Computed properties of LiIn5Se8 (F-43m)

This crystal was modelled from CuAl5Se8 (F-43m) by replacing Al by In, then replacing Cu by Li.

Method
We optimised the atoms and lattice with plane-wave r2SCAN in our DFT code, keeping the symmetry. We then ran the hybrid HSE06 (VASP) on the result. For comparison we relaxed it with PBEsol (GPAW) and the machine-learned potential PET-OMAD-S.

Computing times, on virtual CPUs of a shared Intel Xeon (Granite Rapids) server
Method | k-points | One run
r2SCAN (our DFT code) | 5×5×5 | 3.4 min on 2 CPUs
r2SCAN (VASP) | 5×5×5 | not given
PBEsol (GPAW) | 5×5×5 | not given
HSE06 (VASP) | 3×3×3 | not given
PET-OMAD-S | n/a | under 1 s on 1 CPU
One run is the wall time to compute the 14-atom cell from scratch, at fixed geometry with those k-points, plus any analysis of its bands, orbitals and charges, which differs between methods.

Structure
The crystal is cubic, F-43m (No. 216), with a = 11.347 Å. Its sites are In 4a (0, 0, 0), 16e (0.1178, 0.1178, 0.3822); Li 4d (1/4, 1/4, 3/4); Se 16e (0.1344, 0.1344, 0.1344), 16e (0.1203, 0.1203, 0.6203). Li has 4 Se at 2.55 Å.

Properties
Method | Band gap (eV) | Formation energy (eV/atom) | Volume per atom (Å³)
r2SCAN | 0.29 | −0.785 | 26.09
HSE06 | 0.61 | n/a | n/a
PBEsol | 0.00 | −0.594 | 25.62
PET-OMAD-S | n/a | −0.589 | 25.67

The r2SCAN gap is so narrow that the bands may be crossed or inverted.

Stability
At 0 K, PET-OMAD-S finds it unstable against strain.